Relaxed structures: MgTiF6

In MgTiF6, one Mg atom in 4 was replaced by Au or Bi. All runs used one cell of 32 atoms, in which the atoms and the lattice relaxed.

MgTiF6 (R-3), relaxed in r2SCAN+D3(BJ)-ATM:
{"group": "R-3", "cell": {"a": 5.138, "c": 13.367}, "sites": [["F", "18f", 0.0102, 0.6037, 0.2475], ["Mg", "3a", 0, 0, 0], ["Ti", "3b", 0, 0, 0.5]]}

MgTiF6 (R-3), relaxed in HISS:
{"group": "R-3", "cell": {"a": 5.427, "c": 13.302}, "sites": [["F", "18f", 0.0111, 0.5156, 0.2472], ["Mg", "3a", 0, 0, 0], ["Ti", "3b", 0, 0, 0.5]]}

MgTiF6 (R-3), relaxed in HSE06:
{"group": "R-3", "cell": {"a": 5.44, "c": 13.336}, "sites": [["F", "18f", 0.0109, 0.4942, 0.2473], ["Mg", "3a", 0, 0, 0], ["Ti", "3b", 0, 0, 0.5]]}

Au substituting for Mg in MgTiF6 (R-3), 1 in 4, spin-polarized, relaxed in PBEsol:
{"group": "R-3", "cell": {"a": 10.745, "c": 13.502}, "sites": [["Au", "3a", 0, 0, 0], ["F", "18f", 0.0073, 0.7819, 0.2339], ["F", "18f", 0.0254, 0.7359, 0.7359], ["F", "18f", 0.0293, 0.8519, 0.9048], ["F", "18f", 0.0788, 0.1633, 0.4201], ["Mg", "9e", 0, 0.5, 0], ["Ti", "3b", 0, 0, 0.5], ["Ti", "9d", 0, 0.5, 0.5]]}

Au substituting for Mg in MgTiF6 (R-3), 1 in 4, spin-polarized, relaxed in r2SCAN+D3(BJ)-ATM:
{"group": "R-3", "cell": {"a": 10.208, "c": 13.703}, "sites": [["Au", "3a", 0, 0, 0], ["F", "18f", 0.0002, 0.8023, 0.2424], ["F", "18f", 0.0109, 0.8346, 0.9026], ["F", "18f", 0.019, 0.6465, 0.4089], ["F", "18f", 0.0398, 0.1645, 0.4208], ["Mg", "9e", 0, 0.5, 0], ["Ti", "3b", 0, 0, 0.5], ["Ti", "9d", 0, 0.5, 0.5]]}

Bi substituting for Mg in MgTiF6 (R-3), 1 in 4, spin-polarized, relaxed in PBEsol:
{"group": "R-3", "cell": {"a": 10.695, "c": 13.688}, "sites": [["Bi", "3a", 0, 0, 0], ["F", "18f", 0.0061, 0.787, 0.2352], ["F", "18f", 0.0165, 0.8414, 0.9033], ["F", "18f", 0.0273, 0.7307, 0.7351], ["F", "18f", 0.0737, 0.1641, 0.4208], ["Mg", "9e", 0, 0.5, 0], ["Ti", "3b", 0, 0, 0.5], ["Ti", "9d", 0, 0.5, 0.5]]}

Bi substituting for Mg in MgTiF6 (R-3), 1 in 4, spin-polarized, relaxed in r2SCAN+D3(BJ)-ATM:
{"group": "R-3", "cell": {"a": 10.22, "c": 13.9}, "sites": [["Bi", "3a", 0, 0, 0], ["F", "18f", 0.0008, 0.8018, 0.2422], ["F", "18f", 0.0016, 0.8284, 0.901], ["F", "18f", 0.0164, 0.6424, 0.4057], ["F", "18f", 0.0446, 0.1655, 0.4216], ["Mg", "9e", 0, 0.5, 0], ["Ti", "3b", 0, 0, 0.5], ["Ti", "9d", 0, 0.5, 0.5]]}
